Relaxed structures: Co2FePd5

In Co2FePd5, every Co atom was replaced by V or Ru. Each began in the structure of Co2FePd5, and the atoms and the lattice relaxed within its symmetry.

Co2FePd5 (I4/mmm), spin-polarized, relaxed in PBEsol (our DFT code):
{"group": "I4/mmm", "cell": {"a": 3.776, "c": 14.995}, "sites": [["Co", "4e", 0, 0, 0.2513], ["Fe", "2a", 0, 0, 0], ["Pd", "2b", 0, 0, 0.5], ["Pd", "8g", 0, 0.5, 0.1307]]}

Co2FePd5 (I4/mmm), spin-polarized, relaxed in LDA (VASP):
{"group": "I4/mmm", "cell": {"a": 3.742, "c": 14.811}, "sites": [["Co", "4e", 0, 0, 0.2513], ["Fe", "2a", 0, 0, 0], ["Pd", "2b", 0, 0, 0.5], ["Pd", "8g", 0, 0.5, 0.1309]]}

Co2FePd5 (I4/mmm), spin-polarized, relaxed in BEEF-vdW (VASP):
{"group": "I4/mmm", "cell": {"a": 3.866, "c": 15.338}, "sites": [["Co", "4e", 0, 0, 0.2511], ["Fe", "2a", 0, 0, 0], ["Pd", "2b", 0, 0, 0.5], ["Pd", "8g", 0, 0.5, 0.1311]]}

Co2FePd5 (I4/mmm), spin-polarized, relaxed in r2SCAN (our DFT code):
{"group": "I4/mmm", "cell": {"a": 3.8, "c": 15.238}, "sites": [["Co", "4e", 0, 0, 0.2511], ["Fe", "2a", 0, 0, 0], ["Pd", "2b", 0, 0, 0.5], ["Pd", "8g", 0, 0.5, 0.13]]}

Co2FePd5 (I4/mmm), spin-polarized, relaxed in HSEsol (our DFT code):
{"group": "I4/mmm", "cell": {"a": 3.864, "c": 14.815}, "sites": [["Co", "4e", 0, 0, 0.2505], ["Fe", "2a", 0, 0, 0], ["Pd", "2b", 0, 0, 0.5], ["Pd", "8g", 0, 0.5, 0.129]]}

Co2FePd5 (I4/mmm), spin-polarized, relaxed in HSE06 (our DFT code):
{"group": "I4/mmm", "cell": {"a": 3.966, "c": 14.618}, "sites": [["Co", "4e", 0, 0, 0.2508], ["Fe", "2a", 0, 0, 0], ["Pd", "2b", 0, 0, 0.5], ["Pd", "8g", 0, 0.5, 0.1293]]}

V2FePd5 (I4/mmm), spin-polarized, relaxed in BEEF-vdW (VASP):
{"group": "I4/mmm", "cell": {"a": 3.882, "c": 15.641}, "sites": [["Fe", "2a", 0, 0, 0], ["Pd", "2b", 0, 0, 0.5], ["Pd", "8g", 0, 0.5, 0.1304], ["V", "4e", 0, 0, 0.2492]]}

V2FePd5 (I4/mmm), spin-polarized, relaxed in r2SCAN (our DFT code) (doubtful):
{"group": "I4/mmm", "cell": {"a": 3.893, "c": 15.25}, "sites": [["Fe", "2a", 0, 0, 0], ["Pd", "2b", 0, 0, 0.5], ["Pd", "8g", 0, 0.5, 0.1289], ["V", "4e", 0, 0, 0.2488]]}

V2FePd5 (I4/mmm), spin-polarized, relaxed in HSEsol (our DFT code) (doubtful: the run may have ended in a false, metastable or unconverged electronic or spin state):
{"group": "I4/mmm", "cell": {"a": 3.784, "c": 15.339}, "sites": [["Fe", "2a", 0, 0, 0], ["Pd", "2b", 0, 0, 0.5], ["Pd", "8g", 0, 0.5, 0.1297], ["V", "4e", 0, 0, 0.2484]]}

Ru2FePd5 (I4/mmm), spin-polarized, not the ground state, relaxed in LDA (VASP):
{"group": "I4/mmm", "cell": {"a": 3.784, "c": 15.21}, "sites": [["Fe", "2a", 0, 0, 0], ["Pd", "2b", 0, 0, 0.5], ["Pd", "8g", 0, 0.5, 0.1252], ["Ru", "4e", 0, 0, 0.2516]]}

Ru2FePd5 (I4/mmm), spin-polarized, not the ground state, relaxed in BEEF-vdW (VASP):
{"group": "I4/mmm", "cell": {"a": 3.889, "c": 15.749}, "sites": [["Fe", "2a", 0, 0, 0], ["Pd", "2b", 0, 0, 0.5], ["Pd", "8g", 0, 0.5, 0.126], ["Ru", "4e", 0, 0, 0.2516]]}

Ru2FePd5 (I4/mmm), spin-polarized, not the ground state, relaxed in r2SCAN (our DFT code) (doubtful):
{"group": "I4/mmm", "cell": {"a": 3.819, "c": 15.768}, "sites": [["Fe", "2a", 0, 0, 0], ["Pd", "2b", 0, 0, 0.5], ["Pd", "8g", 0, 0.5, 0.1251], ["Ru", "4e", 0, 0, 0.2515]]}

Ru2FePd5 (I4/mmm), spin-polarized, not the ground state, relaxed in HSEsol (our DFT code) (doubtful):
{"group": "I4/mmm", "cell": {"a": 3.816, "c": 15.605}, "sites": [["Fe", "2a", 0, 0, 0], ["Pd", "2b", 0, 0, 0.5], ["Pd", "8g", 0, 0.5, 0.1238], ["Ru", "4e", 0, 0, 0.2505]]}

Ru2FePd5 (I4/mmm), spin-polarized, not the ground state, relaxed in HSE06 (our DFT code) (doubtful):
{"group": "I4/mmm", "cell": {"a": 3.861, "c": 15.723}, "sites": [["Fe", "2a", 0, 0, 0], ["Pd", "2b", 0, 0, 0.5], ["Pd", "8g", 0, 0.5, 0.1241], ["Ru", "4e", 0, 0, 0.2504]]}

V2FePd5 (I4/mmm), held on the lattice of Co2FePd5, spin-polarized, relaxed in PBEsol (our DFT code):
{"group": "I4/mmm", "cell": {"a": 3.776, "c": 14.994}, "sites": [["Fe", "2a", 0, 0, 0], ["Pd", "2b", 0, 0, 0.5], ["Pd", "8g", 0, 0.5, 0.1288], ["V", "4e", 0, 0, 0.2496]]}

V2FePd5 (I4/mmm), held on the lattice of Co2FePd5, spin-polarized, relaxed in BEEF-vdW (VASP):
{"group": "I4/mmm", "cell": {"a": 3.866, "c": 15.337}, "sites": [["Fe", "2a", 0, 0, 0], ["Pd", "2b", 0, 0, 0.5], ["Pd", "8g", 0, 0.5, 0.1298], ["V", "4e", 0, 0, 0.2493]]}

V2FePd5 (I4/mmm), held on the lattice of Co2FePd5, spin-polarized, relaxed in r2SCAN (our DFT code):
{"group": "I4/mmm", "cell": {"a": 3.8, "c": 15.237}, "sites": [["Fe", "2a", 0, 0, 0], ["Pd", "2b", 0, 0, 0.5], ["Pd", "8g", 0, 0.5, 0.1293], ["V", "4e", 0, 0, 0.2492]]}

V2FePd5 (I4/mmm), held on the lattice of Co2FePd5, spin-polarized, relaxed in HSEsol (our DFT code) (doubtful: the run may have ended in a false, metastable or unconverged electronic or spin state):
{"group": "I4/mmm", "cell": {"a": 3.858, "c": 14.849}, "sites": [["Fe", "2a", 0, 0, 0], ["Pd", "2b", 0, 0, 0.5], ["Pd", "8g", 0, 0.5, 0.1292], ["V", "4e", 0, 0, 0.2491]]}
